Relaxed structures: PtAgCu3

In PtAgCu3, a fraction x of the Pt atoms was replaced by Ir. Every composition used one cell of 10 atoms with 2 of these sites, and the atoms and the lattice relaxed.

PtAgCu3 (Cm), relaxed in r2SCAN (our DFT code):
{"group": "Cm", "cell": {"a": 4.699, "b": 2.708, "c": 10.795, "beta": 98.44}, "sites": [["Ag", "2a", 0.201, 0, 0.6027], ["Cu", "2a", 0.1041, 0.5, 0.8128], ["Cu", "2a", 0.2988, 0.5, 0.3952], ["Cu", "2a", 0.4978, 0.5, 0.9941], ["Pt", "2a", 0.3984, 0, 0.1952]]}

PtAgCu3 (Cm), relaxed in PBEsol (our DFT code):
{"group": "Cm", "cell": {"a": 4.667, "b": 2.691, "c": 10.735, "beta": 98.37}, "sites": [["Ag", "2a", 0.201, 0, 0.6028], ["Cu", "2a", 0.1039, 0.5, 0.8118], ["Cu", "2a", 0.2987, 0.5, 0.3959], ["Cu", "2a", 0.4979, 0.5, 0.9941], ["Pt", "2a", 0.3985, 0, 0.1954]]}

PtAgCu3 (Cm), relaxed in r2SCAN+rVV10 (our DFT code):
{"group": "Cm", "cell": {"a": 4.678, "b": 2.696, "c": 10.742, "beta": 98.43}, "sites": [["Ag", "2a", 0.201, 0, 0.6028], ["Cu", "2a", 0.104, 0.5, 0.8124], ["Cu", "2a", 0.2988, 0.5, 0.3957], ["Cu", "2a", 0.4977, 0.5, 0.9939], ["Pt", "2a", 0.3984, 0, 0.1952]]}

PtAgCu3 (Cm), relaxed in LDA (SIESTA):
{"group": "Cm", "cell": {"a": 4.618, "b": 2.662, "c": 10.621, "beta": 98.39}, "sites": [["Ag", "2a", 0.2012, 0, 0.6033], ["Cu", "2a", 0.1039, 0.5, 0.8118], ["Cu", "2a", 0.2989, 0.5, 0.3965], ["Cu", "2a", 0.4976, 0.5, 0.9931], ["Pt", "2a", 0.3984, 0, 0.1952]]}

IrPtAg2Cu6 (Pm), relaxed in PBEsol (our DFT code):
{"group": "Pm", "cell": {"a": 4.663, "b": 2.664, "c": 10.758, "beta": 98.48}, "sites": [["Ag", "1a", 0.2013, 0, 0.6034], ["Ag", "1b", 0.7007, 0.5, 0.6015], ["Cu", "1a", 0.6046, 0, 0.8115], ["Cu", "1a", 0.8017, 0, 0.3939], ["Cu", "1a", 0.995, 0, 0.9962], ["Cu", "1b", 0.1037, 0.5, 0.8126], ["Cu", "1b", 0.2973, 0.5, 0.3957], ["Cu", "1b", 0.499, 0.5, 0.9943], ["Ir", "1b", 0.8984, 0.5, 0.1955], ["Pt", "1a", 0.3983, 0, 0.1954]]}

IrPtAg2Cu6 (Pm), relaxed in r2SCAN+rVV10 (our DFT code):
{"group": "Pm", "cell": {"a": 4.672, "b": 2.669, "c": 10.767, "beta": 98.5}, "sites": [["Ag", "1a", 0.2014, 0, 0.6035], ["Ag", "1b", 0.7008, 0.5, 0.6014], ["Cu", "1a", 0.6048, 0, 0.8121], ["Cu", "1a", 0.8021, 0, 0.3935], ["Cu", "1a", 0.9944, 0, 0.9961], ["Cu", "1b", 0.1037, 0.5, 0.8134], ["Cu", "1b", 0.2974, 0.5, 0.3954], ["Cu", "1b", 0.4989, 0.5, 0.9942], ["Ir", "1b", 0.8983, 0.5, 0.1953], ["Pt", "1a", 0.3982, 0, 0.1952]]}

IrPtAg2Cu6 (Pm), relaxed in MS-PBEl (VASP):
{"group": "Pm", "cell": {"a": 4.667, "b": 2.664, "c": 10.805, "beta": 98.48}, "sites": [["Ag", "1a", 0.1996, 0, 0.6032], ["Ag", "1b", 0.6988, 0.5, 0.601], ["Cu", "1a", 0.6055, 0, 0.812], ["Cu", "1a", 0.8007, 0, 0.3929], ["Cu", "1a", 0.9955, 0, 0.9975], ["Cu", "1b", 0.1027, 0.5, 0.8134], ["Cu", "1b", 0.2966, 0.5, 0.3945], ["Cu", "1b", 0.5036, 0.5, 0.9949], ["Ir", "1b", 0.8986, 0.5, 0.1957], ["Pt", "1a", 0.3984, 0, 0.195]]}

IrPtAg2Cu6 (Pm), relaxed in HSE06 (our DFT code):
{"group": "Pm", "cell": {"a": 4.719, "b": 2.688, "c": 10.965, "beta": 98.42}, "sites": [["Ag", "1a", 0.2016, 0, 0.6021], ["Ag", "1b", 0.7012, 0.5, 0.6007], ["Cu", "1a", 0.6038, 0, 0.8124], ["Cu", "1a", 0.8031, 0, 0.3916], ["Cu", "1a", 0.9941, 0, 0.9987], ["Cu", "1b", 0.1028, 0.5, 0.8133], ["Cu", "1b", 0.2984, 0.5, 0.3932], ["Cu", "1b", 0.4981, 0.5, 0.997], ["Ir", "1b", 0.8983, 0.5, 0.1955], ["Pt", "1a", 0.3984, 0, 0.1955]]}

IrPtAg2Cu6 (Pm), relaxed in LDA (SIESTA):
{"group": "Pm", "cell": {"a": 4.616, "b": 2.64, "c": 10.639, "beta": 98.5}, "sites": [["Ag", "1a", 0.2014, 0, 0.6039], ["Ag", "1b", 0.7009, 0.5, 0.6022], ["Cu", "1a", 0.6046, 0, 0.8116], ["Cu", "1a", 0.8015, 0, 0.3947], ["Cu", "1a", 0.9953, 0, 0.9949], ["Cu", "1b", 0.1037, 0.5, 0.8126], ["Cu", "1b", 0.2978, 0.5, 0.3963], ["Cu", "1b", 0.4984, 0.5, 0.9933], ["Ir", "1b", 0.8982, 0.5, 0.1953], ["Pt", "1a", 0.3981, 0, 0.1952]]}

IrAgCu3 (Cm), relaxed in PBEsol (our DFT code):
{"group": "Cm", "cell": {"a": 4.621, "b": 2.668, "c": 10.746, "beta": 98.14}, "sites": [["Ag", "2a", 0.2995, 0.5, 0.3979], ["Cu", "2a", 0.0012, 0, 0.0035], ["Cu", "2a", 0.2022, 0, 0.6065], ["Cu", "2a", 0.3954, 0, 0.1876], ["Ir", "2a", 0.1017, 0.5, 0.8046]]}

IrAgCu3 (Cm), relaxed in HSE06 (our DFT code):
{"group": "Cm", "cell": {"a": 4.656, "b": 2.687, "c": 10.985, "beta": 98.14}, "sites": [["Ag", "2a", 0.1998, 0, 0.601], ["Cu", "2a", 0.1049, 0.5, 0.8132], ["Cu", "2a", 0.2973, 0.5, 0.3913], ["Cu", "2a", 0.4997, 0.5, 0.999], ["Ir", "2a", 0.3984, 0, 0.1955]]}
